Orthorhombic FeAlGe from first principles

This crystal was modelled from FeAlGe (P4/nmm; itself a constructed crystal) by relaxing it anew from a structure of space group Pnma.

How was it computed?
Structure relaxed by r2SCAN in our DFT code. Also run on that structure: AM05 (VASP). Relaxed separately: PBEsol (our DFT code).

Computing times, on virtual CPUs of a shared AMD EPYC server
Method | k-points | One run
r2SCAN (our DFT code) | 5×10×4 | 2.3 min on 1 CPU
PBEsol (our DFT code) | 5×10×4 | 86 s on 1 CPU
AM05 (VASP) | 5×10×4 | not given
r2SCAN+SOC (VASP) | 5×10×4 | not given
TPSS (VASP) | 5×10×4 | not given
PBEsol+DMFT (w2dynamics) | 12×6×4 | not given
One run is the wall time to compute the 12-atom cell from scratch, at fixed geometry with those k-points, plus any analysis of its bands, orbitals and charges, which differs between methods. DMFT's k-points and times are for primitive cells, which can have fewer atoms, and one run covers its bands and all the iterations of its loop.

r2SCAN tends to overstate a metal's moments. The density of states is a broadened average over interpolated bands, and can be 20% or more from the value at the Fermi level itself. Bulk FeAlGe (Pnma) was computed with parallel spins. At its relaxed geometry under PBEsol, the lower of two antiparallel starts ends within 15 meV per magnetic atom, so the true order is left open.

Where are the atoms?
{"space_group": "Pnma (No. 62)", "abc_angstrom": [6.27, 3.18, 7.863], "angles": [90, 90, 90], "sites": [["Al", "4c", 0.123, 0.25, 0.4109], ["Fe", "4c", 0.1225, 0.25, 0.7545], ["Ge", "4c", 0.1359, 0.25, 0.0945]]}

What does the calculation predict?
Property | r2SCAN | PBEsol | AM05
Formation energy (eV/atom) | −0.021 | −0.211 | n/a
Spin moment per atom (μB) | 0.33 | 0.33 | 0.33
Volume per atom (Å³) | 13.06 | 12.93 | n/a
Bulk modulus (GPa) | 149 | 152 | n/a
Density of states within 0.4 eV of E_F (states/eV per atom) | 0.19 | 0.28 | 0.32

It has no band gap in r2SCAN. The machine-learned potential SevenNet-0 has no result, as it relaxes the crystal to another structure. Dynamical mean-field theory (PBEsol+DMFT in w2dynamics; U = 6.6 eV and J = 0.82 eV on Fe d) describes the paramagnet at 600 K. Such results depend on U and J. The paramagnet is a metal whose quasiparticles are damped, so its mass enhancement is rough. It has a mass enhancement of 2.8 and unscreened d moments of up to 0.8 μB.

What is known of its stability?
At 0 K, PBEsol finds no imaginary vibration at the zone centre. In r2SCAN another structure, of space group P4/nmm, lies 48 meV/atom lower.